Relaxed structures: Pb2HfZrO6

In Pb2HfZrO6, every Hf atom was replaced by Ti, Nb or Sn. Each began in the structure of Pb2HfZrO6, and the atoms and the lattice relaxed within its symmetry.

Pb2NbZrO6 (Fm-3m), unstable to distortion according to a learned potential, relaxed in r2SCAN:
{"group": "Fm-3m", "cell": {"a": 8.22}, "sites": [["Nb", "4b", 0, 0, 0.5], ["O", "24e", 0, 0, 0.2553], ["Pb", "8c", 0.25, 0.25, 0.25], ["Zr", "4a", 0, 0, 0]]}

Pb2TiZrO6 (Fm-3m), held on the lattice of Pb2HfZrO6, relaxed in r2SCAN:
{"group": "Fm-3m", "cell": {"a": 8.292}, "sites": [["O", "24e", 0, 0, 0.2575], ["Pb", "8c", 0.25, 0.25, 0.25], ["Ti", "4b", 0, 0, 0.5], ["Zr", "4a", 0, 0, 0]]}

Pb2TiZrO6 (Fm-3m), held on the lattice of Pb2HfZrO6, relaxed in PBE:
{"group": "Fm-3m", "cell": {"a": 8.352}, "sites": [["O", "24e", 0, 0, 0.2572], ["Pb", "8c", 0.25, 0.25, 0.25], ["Ti", "4b", 0, 0, 0.5], ["Zr", "4a", 0, 0, 0]]}
